Relaxed structures: Nb5Se4

In Nb5Se4, one Nb atom in 15 (7-fold site) was replaced by Ni, Zn or Re. All runs used one cell of 27 atoms, in which the atoms and the lattice relaxed.

Ni substituting for Nb (7-fold site) in Nb5Se4 (I4/m), 1 in 15, relaxed in r2SCAN:
27
Lattice="4.9979 -4.8949 5.2352 4.9773 4.8743 -5.2352 4.9773 4.8743 5.2352" pbc="T T T"
Se 5.561 2.153 -1.768
Nb 4.996 4.832 -1.717
Se 7.786 5.415 -1.738
Nb 0.043 0.007 0
Se 2.777 0.736 0
Se 9.418 2.722 0
Ni 3.272 3.191 0
Nb 6.922 3.552 0
Nb 8.736 7.836 1.62
Nb 1.956 -1.262 1.726
Nb 4.996 4.832 1.717
Se 7.786 5.415 1.738
Nb 8.072 1.231 1.796
Nb 11.193 1.843 1.85
Se 5.561 2.153 1.768
Nb 6.215 -3.031 3.385
Se 7.251 -0.632 3.433
Nb 13.05 6.105 3.439
Se 9.392 2.764 3.523
Nb 6.934 3.612 3.51
Nb 3.759 2.962 3.615
Nb 8.063 1.192 5.235
Nb 11.238 1.857 5.235
Se 5.614 2.031 5.235
Se 12.153 4.344 5.235
Se 9.392 2.764 6.947
Se 7.251 -0.632 7.037

Ni substituting for Nb (7-fold site) in Nb5Se4 (I4/m), 1 in 15, relaxed in PBEsol:
27
Lattice="4.9409 -4.8665 5.1522 4.9171 4.8425 -5.1522 4.9171 4.8425 5.1522" pbc="T T T"
Se 5.47 2.128 -1.731
Nb 4.929 4.798 -1.691
Se 7.702 5.376 -1.71
Nb 0.045 0.01 0
Se 2.781 0.691 0
Se 9.314 2.712 0
Ni 3.299 3.126 0
Nb 6.837 3.539 0
Nb 8.617 7.784 1.612
Nb 1.94 -1.258 1.707
Se 5.47 2.128 1.731
Nb 4.929 4.798 1.691
Se 7.702 5.376 1.71
Nb 7.961 1.22 1.754
Nb 11.083 1.843 1.795
Nb 6.166 -2.999 3.357
Se 7.146 -0.607 3.396
Nb 6.857 3.584 3.445
Nb 12.878 6.063 3.398
Se 9.294 2.741 3.457
Nb 3.7 2.942 3.541
Nb 7.954 1.187 5.152
Nb 11.105 1.853 5.152
Se 5.53 2.023 5.152
Se 11.986 4.313 5.152
Se 9.294 2.741 6.847
Se 7.146 -0.607 6.908

Ni substituting for Nb (7-fold site) in Nb5Se4 (I4/m), 1 in 15, relaxed in HSE06:
27
Lattice="4.9636 -4.8797 5.1859 4.941 4.857 -5.1859 4.941 4.857 5.1859" pbc="T T T"
Se 5.522 2.158 -1.747
Nb 4.963 4.822 -1.704
Se 7.735 5.396 -1.723
Nb 0.042 0.007 0
Se 2.747 0.708 0
Se 9.361 2.71 0
Ni 3.19 3.121 0
Nb 6.893 3.539 0
Nb 8.669 7.802 1.61
Nb 1.957 -1.262 1.713
Se 5.522 2.158 1.747
Nb 4.963 4.822 1.704
Se 7.735 5.396 1.723
Nb 8.003 1.232 1.772
Nb 11.126 1.848 1.832
Nb 6.185 -3.009 3.354
Se 7.198 -0.615 3.394
Nb 12.944 6.089 3.413
Se 9.328 2.744 3.488
Nb 6.898 3.595 3.473
Nb 3.728 2.945 3.576
Nb 7.991 1.183 5.186
Nb 11.165 1.857 5.186
Se 5.57 2.029 5.186
Se 12.068 4.326 5.186
Se 9.328 2.744 6.884
Se 7.198 -0.615 6.978

Zn substituting for Nb (7-fold site) in Nb5Se4 (I4/m), 1 in 15, relaxed in r2SCAN:
27
Lattice="4.9862 -4.9171 5.2708 4.9686 4.8999 -5.2708 4.9686 4.8999 5.2708" pbc="T T T"
Se 5.553 2.129 -1.843
Nb 4.957 4.871 -1.755
Se 7.751 5.447 -1.717
Nb 0.033 0.025 0
Se 2.763 0.754 0
Se 9.402 2.753 0
Zn 3.825 3.104 0
Nb 6.884 3.572 0
Nb 8.694 7.877 1.613
Nb 1.928 -1.215 1.75
Se 7.751 5.447 1.717
Nb 8.044 1.229 1.765
Se 5.553 2.129 1.843
Nb 4.957 4.871 1.755
Nb 11.133 1.823 1.902
Nb 6.165 -3.077 3.369
Se 7.225 -0.62 3.455
Se 9.331 2.782 3.542
Nb 6.897 3.685 3.521
Nb 13.013 6.129 3.506
Nb 3.726 2.977 3.658
Nb 8.013 1.199 5.271
Nb 11.175 1.886 5.271
Se 5.601 2.094 5.271
Se 12.089 4.358 5.271
Se 9.331 2.782 7
Se 7.225 -0.62 7.087

Zn substituting for Nb (7-fold site) in Nb5Se4 (I4/m), 1 in 15, relaxed in PBEsol:
27
Lattice="4.9226 -4.9176 5.1745 4.881 4.8759 -5.1745 4.881 4.8759 5.1745" pbc="T T T"
Se 5.442 2.118 -1.777
Nb 4.865 4.842 -1.719
Se 7.643 5.412 -1.692
Nb 0.048 0.018 0
Se 2.785 0.621 0
Se 9.272 2.728 0
Zn 3.595 3.087 0
Nb 6.793 3.565 0
Nb 8.531 7.838 1.619
Nb 1.924 -1.243 1.738
Nb 7.906 1.213 1.724
Nb 4.865 4.842 1.719
Se 7.643 5.412 1.692
Nb 11.011 1.808 1.816
Se 5.442 2.118 1.777
Nb 6.13 -3.068 3.359
Se 7.064 -0.585 3.383
Nb 6.805 3.633 3.436
Se 9.221 2.742 3.461
Nb 12.787 6.089 3.451
Nb 3.65 2.962 3.556
Nb 7.881 1.192 5.175
Nb 11.014 1.858 5.175
Se 5.491 2.082 5.175
Se 11.887 4.316 5.175
Se 9.221 2.742 6.888
Se 7.064 -0.585 6.966

Zn substituting for Nb (7-fold site) in Nb5Se4 (I4/m), 1 in 15, relaxed in HSE06:
27
Lattice="4.9496 -4.9059 5.2105 4.9277 4.8843 -5.2105 4.9277 4.8843 5.2105" pbc="T T T"
Se 5.505 2.126 -1.816
Nb 4.918 4.862 -1.737
Se 7.688 5.432 -1.701
Nb 0.042 0.021 0
Se 2.755 0.696 0
Se 9.33 2.738 0
Zn 3.725 3.083 0
Nb 6.839 3.563 0
Nb 8.618 7.84 1.607
Nb 1.933 -1.228 1.747
Nb 7.968 1.225 1.739
Nb 4.918 4.862 1.737
Se 7.688 5.432 1.701
Se 5.505 2.126 1.816
Nb 11.069 1.825 1.859
Nb 6.141 -3.059 3.352
Se 7.154 -0.598 3.409
Se 9.271 2.762 3.489
Nb 6.861 3.656 3.463
Nb 12.895 6.109 3.472
Nb 3.69 2.956 3.604
Nb 7.939 1.206 5.211
Nb 11.089 1.891 5.211
Se 5.552 2.096 5.211
Se 11.996 4.338 5.211
Se 9.271 2.762 6.932
Se 7.154 -0.598 7.012

Re substituting for Nb (7-fold site) in Nb5Se4 (I4/m), 1 in 15, relaxed in r2SCAN:
27
Lattice="4.9387 -4.9471 5.1935 4.9523 4.9605 -5.1935 4.9523 4.9605 5.1935" pbc="T T T"
Se 5.464 2.165 -1.76
Nb 4.961 4.944 -1.748
Se 7.731 5.545 -1.716
Se 2.795 0.656 0
Se 9.315 2.812 0
Re 3.82 3.14 0
Nb 6.819 3.7 0
Nb 8.654 7.987 1.587
Nb 1.931 -1.241 1.742
Nb 7.955 1.25 1.711
Nb 11.146 1.963 1.749
Nb 4.961 4.944 1.748
Se 7.731 5.545 1.716
Se 5.464 2.165 1.76
Nb 6.194 -2.997 3.444
Se 7.16 -0.613 3.469
Se 9.303 2.775 3.453
Nb 6.883 3.72 3.452
Nb 12.908 6.21 3.483
Nb 3.702 3.026 3.606
Nb 4.953 -4.918 5.193
Nb 7.971 1.204 5.193
Nb 11.132 1.954 5.193
Se 5.582 2.147 5.193
Se 11.961 4.418 5.193
Se 7.16 -0.613 6.918
Se 9.303 2.775 6.933

Re substituting for Nb (7-fold site) in Nb5Se4 (I4/m), 1 in 15, relaxed in PBEsol:
27
Lattice="4.9078 -4.9384 5.0923 4.8897 4.9204 -5.0923 4.8897 4.9204 5.0923" pbc="T T T"
Se 5.425 2.138 -1.707
Nb 4.893 4.908 -1.696
Se 7.652 5.484 -1.695
Se 2.783 0.608 0
Se 9.222 2.76 0
Re 3.728 3.017 0
Nb 6.797 3.67 0
Nb 1.938 -1.235 1.697
Nb 7.85 1.212 1.696
Nb 11.041 1.94 1.688
Se 5.425 2.138 1.707
Nb 4.893 4.908 1.696
Se 7.652 5.484 1.695
Nb 8.547 7.905 1.654
Nb 6.151 -2.981 3.404
Se 7.044 -0.588 3.415
Se 9.232 2.745 3.385
Nb 3.657 2.985 3.439
Nb 6.828 3.685 3.396
Nb 12.739 6.133 3.397
Nb 4.912 -4.933 5.092
Nb 7.864 1.201 5.092
Nb 11.031 1.918 5.092
Se 5.469 2.127 5.092
Se 11.885 4.346 5.092
Se 7.044 -0.588 6.77
Se 9.232 2.745 6.799

Re substituting for Nb (7-fold site) in Nb5Se4 (I4/m), 1 in 15, relaxed in HSE06:
27
Lattice="4.9127 -4.9377 5.1383 4.9109 4.9359 -5.1383 4.9109 4.9359 5.1383" pbc="T T T"
Se 5.427 2.158 -1.743
Nb 4.92 4.916 -1.726
Se 7.673 5.518 -1.698
Se 2.775 0.644 0
Se 9.241 2.779 0
Re 3.777 3.075 0
Nb 6.787 3.68 0
Nb 8.584 7.935 1.576
Nb 1.945 -1.229 1.718
Nb 7.883 1.227 1.695
Nb 11.069 1.955 1.734
Se 5.427 2.158 1.743
Nb 4.92 4.916 1.726
Se 7.673 5.518 1.698
Nb 6.159 -2.98 3.404
Se 7.105 -0.616 3.44
Se 9.24 2.748 3.414
Nb 6.855 3.707 3.421
Nb 12.794 6.163 3.443
Nb 3.673 2.999 3.562
Nb 4.925 -4.909 5.138
Nb 7.892 1.188 5.138
Nb 11.051 1.939 5.138
Se 5.533 2.143 5.138
Se 11.875 4.38 5.138
Se 7.105 -0.616 6.836
Se 9.24 2.748 6.863
